Crystal record: C10H2F4O2Se (P-1)

This crystal was derived from C10H2F4O2S (P-1) by replacing S by Se.

How was it computed?
HSE06+D3: hybrid DFT (VASP), gave the structure
r2SCAN+D3(BJ): meta-GGA DFT (our DFT code), relaxed for itself

Computing times, on virtual CPUs of a shared AMD EPYC server
Method | k-points | One run
HSE06+D3 (VASP) | 3×2×2 | not given
r2SCAN+D3(BJ) (our DFT code) | 4×3×2 | 2.1 min on 1 CPU
HSEsol (our DFT code) | 3×2×2 | 2 min on 2 CPUs
One run is the wall time to compute the 38-atom cell from scratch, at fixed geometry with those k-points, plus any analysis of its bands, orbitals and charges, which differs between methods. Semilocal runs correct the energies, forces and stresses of HSE06+D3 (VASP) and HSEsol (our DFT code) for a coarse k-mesh, and a single run's time leaves them out.

The formation energy's elemental references include diamond-cubic C. HSE06+D3 (VASP): In tests on layered crystals, this functional mostly had a layer's own lattice within 1%, but put the layers 2 to 3% too far apart. The HSE06+D3 k-mesh is coarse, which can put its gap about 0.05 eV off.

Where are the atoms?
The crystal is triclinic, P-1 (No. 2), with a = 5.687 Å, b = 8.545 Å, c = 10.920 Å, α = 108.5°, β = 98.6°, γ = 105.7°. Its sites are H 2i (0.080, 0.460, 0.8659), 2i (0.104, 0.197, 0.1088); C 2i (0.737, 0.442, 0.1100), 2i (0.632, 0.292, 0.0011), 2i (0.616, 0.811, 0.0071), 2i (0.286, 0.254, 0.0950), 2i (0.384, 0.907, 0.2034), 2i (0.724, 0.041, 0.6918), 2i (0.404, 0.110, 0.4194), 2i (0.645, 0.211, 0.4274), 2i (0.754, 0.160, 0.3234), 2i (0.626, 0.010, 0.2111); O 2i (0.246, 0.759, 0.0963), 2i (0.256, 0.031, 0.8884); F 2i (0.044, 0.860, 0.3026), 2i (0.295, 0.156, 0.5189), 2i (0.230, 0.643, 0.4655), 2i (0.014, 0.741, 0.6694); Se 2i (0.516, 0.466, 0.2175).

What does the calculation predict?
Property | Method and value
Band gap (eV) | HSE06+D3 gives 4.01, r2SCAN+D3(BJ) gives 3.16
Formation energy (eV/atom) | r2SCAN+D3(BJ) gives −0.456
Volume per atom (Å³) | HSE06+D3 gives 12.33, r2SCAN+D3(BJ) gives 11.81
Harmonic-mean electron mass (m_e) | HSE06+D3 gives 1.036, r2SCAN+D3(BJ) gives 1.079

In HSE06+D3 the gap is indirect. The machine-learned potential SevenNet-0+D3(BJ) has no result, as it relaxes the crystal to another structure.

What is known of its stability?
At 0 K, rVV10 in our DFT code finds almost no stiffness against one strain.